Relaxed structures: Pt2SnSi

Films of Pt2SnSi with (100) faces were cut to different thicknesses. Each has the bulk's composition, and bare surfaces. Indices refer to the conventional cell of the ordered crystal (Pmn21). The in-plane lattice was held at the bulk's, and all atoms relaxed.

Pt2SnSi (Pmn21), relaxed in PBEsol (VASP):
{"group": "Pmn2_1", "cell": {"a": 3.579, "b": 6.263, "c": 6.069}, "sites": [["Pt", "2a", 0, 0.2213, 0.6922], ["Pt", "2a", 0, 0.7918, 0.8079], ["Si", "2a", 0, 0.9323, 0.4178], ["Sn", "2a", 0, 0.4487, 0.0821]]}

The (100) surface of Pt2SnSi (Pmn21), 3.6 Å film, relaxed in PBEsol (VASP):
8
Lattice="6.2633 0 0 0 6.0691 0 0 0 14.7895" pbc="T T F"
Sn 3.131 0 5.682
Si 0 3.034 6.765
Pt 1.668 1.517 7.395
Pt 4.595 1.517 7.395
Pt 1.668 4.552 7.395
Pt 4.595 4.552 7.394
Si 0 0 8.025
Sn 3.132 3.035 9.108

The (100) surface of Pt2SnSi (Pmn21), 5.4 Å film, relaxed in PBEsol (VASP):
12
Lattice="6.2633 0 0 0 6.0691 0 0 0 16.579" pbc="T T F"
Sn 2.807 0.417 6.396
Si 5.856 2.695 6.697
Pt 1.431 4.195 6.684
Pt 4.965 4.884 6.706
Pt 4.813 1.198 8.29
Pt 1.332 1.747 8.29
Sn 3.388 3.494 8.29
Si 0.396 5.595 8.29
Si 5.856 2.695 9.882
Pt 1.431 4.195 9.895
Pt 4.965 4.884 9.873
Sn 2.807 0.417 10.183

The (100) surface of Pt2SnSi (Pmn21), 7.2 Å film, relaxed in PBEsol (VASP):
16
Lattice="6.2633 0 0 0 6.0691 0 0 0 18.3686" pbc="T T F"
Sn 2.82 0.463 6.338
Si 5.868 2.737 6.739
Pt 1.477 4.214 6.708
Pt 4.955 4.869 6.728
Pt 4.876 1.174 8.217
Pt 1.323 1.775 8.238
Sn 3.399 3.481 8.338
Si 0.41 5.564 8.289
Sn 2.864 0.446 10.031
Si 5.854 2.529 10.08
Pt 4.94 4.81 10.131
Pt 1.388 4.208 10.151
Pt 1.308 1.835 11.641
Si 0.395 5.771 11.63
Pt 4.786 1.18 11.66
Sn 3.443 3.497 12.03
